Relaxed structures: NbTe2

The amount of Sn in NbTe2 was varied, by putting it in place of one Te atom in cells of 27, 12 and 6 atoms. In each cell the atoms and the lattice relaxed.

NbTe2 (P-3m1), relaxed in optB86b-vdW (VASP):
{"group": "P-3m1", "cell": {"a": 3.673, "c": 6.82}, "sites": [["Nb", "1a", 0, 0, 0], ["Te", "2d", "1/3", "2/3", 0.7299]]}

Sn substituting for Te in NbTe2 (P-3m1), 5.56% Sn, relaxed in r2SCAN+D3(BJ) (our DFT code) (doubtful: the cells may differ in a second way, such as a distortion that only some of them made, so their differences needn't come from the stated change):
{"group": "R3m", "cell": {"a": 11.037, "c": 20.285}, "sites": [["Nb", "9b", 0.0709, 0.5355, 0.2231], ["Nb", "9b", 0.099, 0.198, 0.8897], ["Nb", "9b", 0.104, 0.552, 0.889], ["Sn", "3a", 0, 0, 0.1257], ["Te", "3a", 0, 0, 0.4853], ["Te", "3a", 0, 0, 0.7909], ["Te", "9b", 0.2105, 0.1052, 0.9877], ["Te", "9b", 0.2175, 0.1088, 0.6394], ["Te", "9b", 0.222, 0.4439, 0.9744], ["Te", "18c", 0.0016, 0.339, 0.4647]]}

Sn substituting for Te in NbTe2 (P-3m1), 5.56% Sn, relaxed in rVV10 (our DFT code) (doubtful: the cells may differ in a second way, such as a distortion that only some of them made, so their differences needn't come from the stated change):
{"group": "R3m", "cell": {"a": 11.191, "c": 20.728}, "sites": [["Nb", "9b", 0.0698, 0.5349, 0.8892], ["Nb", "9b", 0.0975, 0.1951, 0.556], ["Nb", "9b", 0.1029, 0.5514, 0.5564], ["Sn", "3a", 0, 0, 0.794], ["Te", "3a", 0, 0, 0.152], ["Te", "3a", 0, 0, 0.4567], ["Te", "9b", 0.2116, 0.1058, 0.654], ["Te", "9b", 0.2168, 0.1084, 0.3061], ["Te", "9b", 0.2216, 0.4431, 0.6409], ["Te", "18c", 0.0011, 0.3388, 0.1316]]}

Sn substituting for Te in NbTe2 (P-3m1), 5.56% Sn, relaxed in HSE06+D3(BJ) (our DFT code) (doubtful: the cells may differ in a second way, such as a distortion that only some of them made, so their differences needn't come from the stated change):
{"group": "R3m", "cell": {"a": 10.75, "c": 19.362}, "sites": [["Nb", "9b", 0.069, 0.5345, 0.8897], ["Nb", "9b", 0.1021, 0.551, 0.5557], ["Nb", "9b", 0.1029, 0.2058, 0.5562], ["Sn", "3a", 0, 0, 0.7888], ["Te", "3a", 0, 0, 0.1498], ["Te", "3a", 0, 0, 0.4554], ["Te", "9b", 0.2089, 0.1044, 0.6577], ["Te", "9b", 0.2161, 0.108, 0.3102], ["Te", "9b", 0.2197, 0.1099, 0.9799], ["Te", "18c", 0.0011, 0.3376, 0.1263]]}

Sn substituting for Te in NbTe2 (P-3m1), 12.5% Sn, relaxed in r2SCAN+D3(BJ) (our DFT code):
{"group": "P3m1", "cell": {"a": 7.334, "c": 6.597}, "sites": [["Nb", "1c", "2/3", "1/3", 0.9939], ["Nb", "3d", 0.1672, 0.3345, 0.9991], ["Sn", "1a", 0, 0, 0.2959], ["Te", "1b", "1/3", "2/3", 0.729], ["Te", "3d", 0.3269, 0.1634, 0.722], ["Te", "3d", 0.5018, 0.0035, 0.2727]]}

Sn substituting for Te in NbTe2 (P-3m1), 12.5% Sn, relaxed in rVV10 (our DFT code):
{"group": "P3m1", "cell": {"a": 7.432, "c": 6.78}, "sites": [["Nb", "1c", "2/3", "1/3", 0.9958], ["Nb", "3d", 0.1684, 0.3367, 0.9979], ["Sn", "1a", 0, 0, 0.293], ["Te", "1b", "1/3", "2/3", 0.7281], ["Te", "3d", 0.328, 0.164, 0.7247], ["Te", "3d", 0.5015, 0.0031, 0.2718]]}

Sn substituting for Te in NbTe2 (P-3m1), 12.5% Sn, relaxed in HSE06+D3(BJ) (our DFT code):
{"group": "P3m1", "cell": {"a": 7.109, "c": 6.372}, "sites": [["Nb", "1a", 0, 0, 0.0062], ["Nb", "3d", 0.005, 0.5025, 0.0014], ["Sn", "1c", "2/3", "1/3", 0.6921], ["Te", "1b", "1/3", "2/3", 0.2852], ["Te", "3d", 0.1647, 0.3295, 0.7151], ["Te", "3d", 0.3406, 0.1703, 0.289]]}

Sn substituting for Te in NbTe2 (P-3m1), 25% Sn, relaxed in r2SCAN+D3(BJ) (our DFT code):
6
Lattice="1.7795 -3.0823 0 1.7795 3.0823 0 0 0 13.7186" pbc="T T T"
Nb 0 0 0.159
Sn 1.78 -1.027 2.21
Te 1.78 1.027 4.752
Nb 0 0 6.639
Te 1.78 -1.027 8.514
Te 1.78 1.027 12.022

Sn substituting for Te in NbTe2 (P-3m1), 25% Sn, relaxed in rVV10 (our DFT code):
6
Lattice="1.8094 -3.134 0 1.8094 3.134 0 0 0 13.9768" pbc="T T T"
Nb 0 0 0.1
Sn 1.809 -1.045 2.198
Te 1.809 1.045 4.907
Nb 0 0 6.819
Te 1.809 -1.045 8.726
Te 1.809 1.045 12.192

Sn substituting for Te in NbTe2 (P-3m1), 25% Sn, relaxed in optB86b-vdW (VASP):
6
Lattice="1.7769 -3.0776 0 1.7769 3.0776 0 0 0 13.8305" pbc="T T T"
Nb 0 0 0.151
Sn 1.777 -1.026 2.219
Te 1.777 1.026 4.794
Nb 0 0 6.705
Te 1.777 -1.026 8.609
Te 1.777 1.026 12.099

Sn substituting for Te in NbTe2 (P-3m1), 25% Sn, relaxed in HSE06+D3(BJ) (our DFT code):
6
Lattice="1.7335 -3.0025 0 1.7335 3.0025 0 0 0 13.2271" pbc="T T T"
Nb 0 0 0.092
Sn 1.733 -1.001 2.142
Te 1.733 1.001 4.572
Nb 0 0 6.463
Te 1.733 -1.001 8.337
Te 1.733 1.001 11.462
